Relaxed structures: CaMgGa2Al

In CaMgGa2Al, a fraction x of the Mg atoms was replaced by Zn. Every composition used one cell of 10 atoms with 2 of these sites, and the atoms and the lattice relaxed.

CaMgGa2Al (F222), relaxed in r2SCAN (our DFT code):
{"group": "F222", "cell": {"a": 6.048, "b": 6.051, "c": 11.388}, "sites": [["Al", "4c", 0.25, 0.25, 0.25], ["Ca", "4a", 0, 0, 0], ["Ga", "8g", 0, 0, 0.3917], ["Mg", "4d", 0.25, 0.25, 0.75]]}

CaMgGa2Al (F222), relaxed in PBEsol (our DFT code):
{"group": "F222", "cell": {"a": 6.01, "b": 6.01, "c": 11.378}, "sites": [["Al", "4c", 0.25, 0.25, 0.25], ["Ca", "4a", 0, 0, 0], ["Ga", "8g", 0, 0, 0.3923], ["Mg", "4d", 0.25, 0.25, 0.75]]}

CaMgGa2Al (F222), relaxed in LDA (GPAW):
{"group": "F222", "cell": {"a": 5.949, "b": 5.95, "c": 11.29}, "sites": [["Al", "4d", 0.25, 0.25, 0.75], ["Ca", "4a", 0, 0, 0], ["Ga", "8g", 0, 0, 0.3922], ["Mg", "4c", 0.25, 0.25, 0.25]]}

CaMgGa2Al (F222), relaxed in TM (VASP):
{"group": "F222", "cell": {"a": 5.975, "b": 5.984, "c": 11.358}, "sites": [["Al", "4d", 0.25, 0.25, 0.75], ["Ca", "4a", 0, 0, 0], ["Ga", "8g", 0, 0, 0.3925], ["Mg", "4c", 0.25, 0.25, 0.25]]}

CaMgGa2Al (F222), relaxed in r2SCAN+SOC (our DFT code):
{"group": "F222", "cell": {"a": 6.046, "b": 6.047, "c": 11.394}, "sites": [["Al", "4c", 0.25, 0.25, 0.25], ["Ca", "4a", 0, 0, 0], ["Ga", "8g", 0, 0, 0.3917], ["Mg", "4d", 0.25, 0.25, 0.75]]}

CaMgGa2Al (F222), relaxed in HSE06 (our DFT code):
{"group": "F222", "cell": {"a": 6.074, "b": 6.077, "c": 11.467}, "sites": [["Al", "4c", 0.25, 0.25, 0.25], ["Ca", "4a", 0, 0, 0], ["Ga", "8g", 0, 0, 0.3918], ["Mg", "4d", 0.25, 0.25, 0.75]]}

Ca2MgZnGa4Al2 (C222), relaxed in PBEsol (our DFT code):
{"group": "C222", "cell": {"a": 5.927, "b": 11.18, "c": 5.933}, "sites": [["Al", "2b", 0, 0.5, 0], ["Al", "2d", 0, 0, 0.5], ["Ca", "4k", 0.25, 0.25, 0.7492], ["Ga", "8l", 0.244, 0.3598, 0.258], ["Mg", "2a", 0, 0, 0], ["Zn", "2c", 0, 0.5, 0.5]]}

Ca2MgZnGa4Al2 (C222), relaxed in LDA (GPAW):
{"group": "C222", "cell": {"a": 5.87, "b": 11.088, "c": 5.874}, "sites": [["Al", "2b", 0, 0.5, 0], ["Al", "2d", 0, 0, 0.5], ["Ca", "4k", 0.25, 0.25, 0.7508], ["Ga", "8l", 0.2436, 0.1402, 0.2417], ["Mg", "2c", 0, 0.5, 0.5], ["Zn", "2a", 0, 0, 0]]}

Ca2MgZnGa4Al2 (C222), relaxed in TM (VASP):
{"group": "C222", "cell": {"a": 5.901, "b": 11.167, "c": 5.914}, "sites": [["Al", "2b", 0, 0.5, 0], ["Al", "2d", 0, 0, 0.5], ["Ca", "4k", 0.25, 0.25, 0.748], ["Ga", "8l", 0.2452, 0.1401, 0.2404], ["Mg", "2c", 0, 0.5, 0.5], ["Zn", "2a", 0, 0, 0]]}

Ca2MgZnGa4Al2 (C222), relaxed in r2SCAN+SOC (our DFT code):
{"group": "C222", "cell": {"a": 5.965, "b": 11.205, "c": 5.972}, "sites": [["Al", "2b", 0, 0.5, 0], ["Al", "2d", 0, 0, 0.5], ["Ca", "4k", 0.25, 0.25, 0.7515], ["Ga", "8l", 0.2448, 0.1397, 0.2427], ["Mg", "2c", 0, 0.5, 0.5], ["Zn", "2a", 0, 0, 0]]}

Ca2MgZnGa4Al2 (C222), relaxed in HSE06 (our DFT code):
{"group": "C222", "cell": {"a": 6.002, "b": 11.291, "c": 6.008}, "sites": [["Al", "2b", 0, 0.5, 0], ["Al", "2d", 0, 0, 0.5], ["Ca", "4k", 0.25, 0.25, 0.751], ["Ga", "8l", 0.2453, 0.14, 0.2432], ["Mg", "2c", 0, 0.5, 0.5], ["Zn", "2a", 0, 0, 0]]}

CaZnGa2Al (F222), relaxed in r2SCAN (our DFT code):
{"group": "F222", "cell": {"a": 5.869, "b": 5.875, "c": 11.063}, "sites": [["Al", "4c", 0.25, 0.25, 0.25], ["Ca", "4a", 0, 0, 0], ["Ga", "8g", 0, 0, 0.3885], ["Zn", "4d", 0.25, 0.25, 0.75]]}

CaZnGa2Al (F222), relaxed in PBEsol (our DFT code):
{"group": "F222", "cell": {"a": 5.827, "b": 5.832, "c": 11.036}, "sites": [["Al", "4c", 0.25, 0.25, 0.25], ["Ca", "4a", 0, 0, 0], ["Ga", "8g", 0, 0, 0.389], ["Zn", "4d", 0.25, 0.25, 0.75]]}

CaZnGa2Al (F222), relaxed in r2SCAN+SOC (our DFT code):
{"group": "F222", "cell": {"a": 5.868, "b": 5.872, "c": 11.069}, "sites": [["Al", "4c", 0.25, 0.25, 0.25], ["Ca", "4a", 0, 0, 0], ["Ga", "8g", 0, 0, 0.3885], ["Zn", "4d", 0.25, 0.25, 0.75]]}

CaZnGa2Al (F222), relaxed in HSE06 (our DFT code):
{"group": "F222", "cell": {"a": 5.914, "b": 5.921, "c": 11.158}, "sites": [["Al", "4c", 0.25, 0.25, 0.25], ["Ca", "4a", 0, 0, 0], ["Ga", "8g", 0, 0, 0.3888], ["Zn", "4d", 0.25, 0.25, 0.75]]}

CaZnGa2Al (F222), relaxed in LDA (SIESTA):
{"group": "F222", "cell": {"a": 5.741, "b": 5.745, "c": 10.905}, "sites": [["Al", "4c", 0.25, 0.25, 0.25], ["Ca", "4a", 0, 0, 0], ["Ga", "8g", 0, 0, 0.3893], ["Zn", "4d", 0.25, 0.25, 0.75]]}
